Relaxed structures: CuGa2

The amount of Pt in strained CuGa2 was varied, by putting it in place of one Cu atom in cells of 24 and 12 atoms. In each cell the atoms and the lattice normal to the strained plane relaxed.

CuGa2 (P4/mmm), under -0.75% of biaxial strain in the (001) plane, relaxed in PBEsol (GPAW):
{"group": "P4/mmm", "cell": {"a": 2.788, "c": 5.787}, "sites": [["Cu", "1a", 0, 0, 0], ["Ga", "2h", 0.5, 0.5, 0.285]]}

CuGa2 (P4/mmm), under -0.75% of biaxial strain in the (001) plane, relaxed in rSCAN (GPAW):
{"group": "P4/mmm", "cell": {"a": 2.788, "c": 5.775}, "sites": [["Cu", "1a", 0, 0, 0], ["Ga", "2h", 0.5, 0.5, 0.2851]]}

Pt substituting for Cu in CuGa2 (P4/mmm), under -0.75% of biaxial strain in the (001) plane, 12.5% Pt, relaxed in PBEsol (GPAW):
{"group": "I4/mmm", "cell": {"a": 7.885, "c": 11.665}, "sites": [["Cu", "2b", 0, 0, 0.5], ["Cu", "4c", 0, 0.5, 0], ["Cu", "8h", 0.2454, 0.2454, 0.5], ["Ga", "16n", 0, 0.249, 0.3561], ["Ga", "16n", 0, 0.2546, 0.1425], ["Pt", "2a", 0, 0, 0]]}

Pt substituting for Cu in CuGa2 (P4/mmm), under -0.75% of biaxial strain in the (001) plane, 25% Pt, relaxed in PBEsol (GPAW):
{"group": "I4/mmm", "cell": {"a": 5.575, "c": 11.7}, "sites": [["Cu", "2b", 0, 0, 0.5], ["Cu", "4c", 0, 0.5, 0], ["Ga", "16m", 0.2448, 0.2448, 0.356], ["Pt", "2a", 0, 0, 0]]}

Pt substituting for Cu in CuGa2 (P4/mmm), under -0.75% of biaxial strain in the (001) plane, 25% Pt, relaxed in rSCAN (GPAW):
{"group": "I4/mmm", "cell": {"a": 5.575, "c": 11.668}, "sites": [["Cu", "2b", 0, 0, 0.5], ["Cu", "4c", 0, 0.5, 0], ["Ga", "16m", 0.2447, 0.2447, 0.356], ["Pt", "2a", 0, 0, 0]]}
